Relaxed structures: MgTe2

In MgTe2, every Te atom was replaced by S or Se. Each began in the structure of MgTe2, and the atoms and the lattice relaxed within its symmetry.

MgTe2 (Pa-3), relaxed in PBEsol (VASP):
{"group": "Pa-3", "cell": {"a": 7.0}, "sites": [["Mg", "4a", 0, 0, 0], ["Te", "8c", 0.1142, 0.6142, 0.8858]]}

MgTe2 (Pa-3), relaxed in BLYP (Quantum ESPRESSO):
{"group": "Pa-3", "cell": {"a": 7.273}, "sites": [["Mg", "4a", 0, 0, 0], ["Te", "8c", 0.1127, 0.6127, 0.8873]]}

MgTe2 (Pa-3), relaxed in LAK (VASP):
{"group": "Pa-3", "cell": {"a": 7.185}, "sites": [["Mg", "4a", 0, 0, 0], ["Te", "8c", 0.1119, 0.6119, 0.8881]]}

MgS2 (Pa-3), relaxed in PBEsol (VASP):
{"group": "Pa-3", "cell": {"a": 6.063}, "sites": [["Mg", "4a", 0, 0, 0], ["S", "8c", 0.0994, 0.5994, 0.9006]]}

MgS2 (Pa-3), relaxed in LAK (VASP):
{"group": "Pa-3", "cell": {"a": 6.126}, "sites": [["Mg", "4a", 0, 0, 0], ["S", "8c", 0.0979, 0.5979, 0.9021]]}

MgSe2 (Pa-3), relaxed in BLYP (Quantum ESPRESSO):
{"group": "Pa-3", "cell": {"a": 6.631}, "sites": [["Mg", "4a", 0, 0, 0], ["Se", "8c", 0.1062, 0.6062, 0.8938]]}

MgSe2 (Pa-3), relaxed in LAK (VASP):
{"group": "Pa-3", "cell": {"a": 6.525}, "sites": [["Mg", "4a", 0, 0, 0], ["Se", "8c", 0.1054, 0.6054, 0.8946]]}

MgSe2 (Pa-3), held on the lattice of MgTe2, relaxed in PBEsol (VASP):
{"group": "Pa-3", "cell": {"a": 7.0}, "sites": [["Mg", "4a", 0, 0, 0], ["Se", "8c", 0.1003, 0.6003, 0.8997]]}

MgSe2 (Pa-3), held on the lattice of MgTe2, relaxed in LAK (VASP):
{"group": "Pa-3", "cell": {"a": 7.185}, "sites": [["Mg", "4a", 0, 0, 0], ["Se", "8c", 0.0981, 0.5981, 0.9019]]}
